Relaxed structures: FePd6In

In FePd6In, one Fe atom in 4 was replaced by Mn, Ni or Ru. All runs used one cell of 32 atoms, in which the atoms and the lattice relaxed.

FePd6In (P4/mmm), spin-polarized, relaxed in r2SCAN:
{"group": "P4/mmm", "cell": {"a": 3.942, "c": 7.814}, "sites": [["Fe", "1a", 0, 0, 0], ["In", "1b", 0, 0, 0.5], ["Pd", "1c", 0.5, 0.5, 0], ["Pd", "1d", 0.5, 0.5, 0.5], ["Pd", "4i", 0, 0.5, 0.238]]}

Mn substituting for Fe in FePd6In (P4/mmm), 1 in 4, spin-polarized, relaxed in r2SCAN:
{"group": "I4/mmm", "cell": {"a": 7.892, "c": 15.649}, "sites": [["Fe", "2b", 0, 0, 0.5], ["Fe", "4c", 0, 0.5, 0], ["In", "4d", 0, 0.5, 0.25], ["In", "4e", 0, 0, 0.2488], ["Mn", "2a", 0, 0, 0], ["Pd", "8f", 0.25, 0.25, 0.25], ["Pd", "8h", 0.2485, 0.2485, 0.5], ["Pd", "16n", 0, 0.2491, 0.3805], ["Pd", "16n", 0, 0.2526, 0.1198]]}

Mn substituting for Fe in FePd6In (P4/mmm), 1 in 4, spin-polarized, relaxed in PBEsol:
{"group": "I4/mmm", "cell": {"a": 7.818, "c": 15.531}, "sites": [["Fe", "2b", 0, 0, 0.5], ["Fe", "4c", 0, 0.5, 0], ["In", "4d", 0, 0.5, 0.25], ["In", "4e", 0, 0, 0.2492], ["Mn", "2a", 0, 0, 0], ["Pd", "8f", 0.25, 0.25, 0.25], ["Pd", "8h", 0.2487, 0.2487, 0.5], ["Pd", "16n", 0, 0.2495, 0.3807], ["Pd", "16n", 0, 0.2515, 0.1193]]}

Ni substituting for Fe in FePd6In (P4/mmm), 1 in 4, spin-polarized, relaxed in r2SCAN:
{"group": "I4/mmm", "cell": {"a": 7.876, "c": 15.618}, "sites": [["Fe", "2b", 0, 0, 0.5], ["Fe", "4c", 0, 0.5, 0], ["In", "4d", 0, 0.5, 0.25], ["In", "4e", 0, 0, 0.2486], ["Ni", "2a", 0, 0, 0], ["Pd", "8f", 0.25, 0.25, 0.25], ["Pd", "8h", 0.2468, 0.2468, 0.5], ["Pd", "16n", 0, 0.2498, 0.1177], ["Pd", "16n", 0, 0.2503, 0.3798]]}

Ni substituting for Fe in FePd6In (P4/mmm), 1 in 4, spin-polarized, relaxed in PBEsol:
{"group": "I4/mmm", "cell": {"a": 7.806, "c": 15.494}, "sites": [["Fe", "2b", 0, 0, 0.5], ["Fe", "4c", 0, 0.5, 0], ["In", "4d", 0, 0.5, 0.25], ["In", "4e", 0, 0, 0.2491], ["Ni", "2a", 0, 0, 0], ["Pd", "8f", 0.25, 0.25, 0.25], ["Pd", "8h", 0.2484, 0.2484, 0.5], ["Pd", "16n", 0, 0.25, 0.1182], ["Pd", "16n", 0, 0.25, 0.3806]]}

Ru substituting for Fe in FePd6In (P4/mmm), 1 in 4, spin-polarized, relaxed in r2SCAN:
{"group": "I4/mmm", "cell": {"a": 7.892, "c": 15.656}, "sites": [["Fe", "2b", 0, 0, 0.5], ["Fe", "4c", 0, 0.5, 0], ["In", "4d", 0, 0.5, 0.25], ["In", "4e", 0, 0, 0.2505], ["Pd", "8f", 0.25, 0.25, 0.25], ["Pd", "8h", 0.2485, 0.2485, 0], ["Pd", "16n", 0, 0.2493, 0.3816], ["Pd", "16n", 0, 0.2517, 0.1205], ["Ru", "2a", 0, 0, 0]]}

Ru substituting for Fe in FePd6In (P4/mmm), 1 in 4, spin-polarized, relaxed in PBEsol:
{"group": "I4/mmm", "cell": {"a": 7.819, "c": 15.549}, "sites": [["Fe", "2b", 0, 0, 0.5], ["Fe", "4c", 0, 0.5, 0], ["In", "4d", 0, 0.5, 0.25], ["In", "4e", 0, 0, 0.2507], ["Pd", "8f", 0.25, 0.25, 0.25], ["Pd", "8h", 0.2486, 0.2486, 0], ["Pd", "16n", 0, 0.2494, 0.3816], ["Pd", "16n", 0, 0.2509, 0.1199], ["Ru", "2a", 0, 0, 0]]}
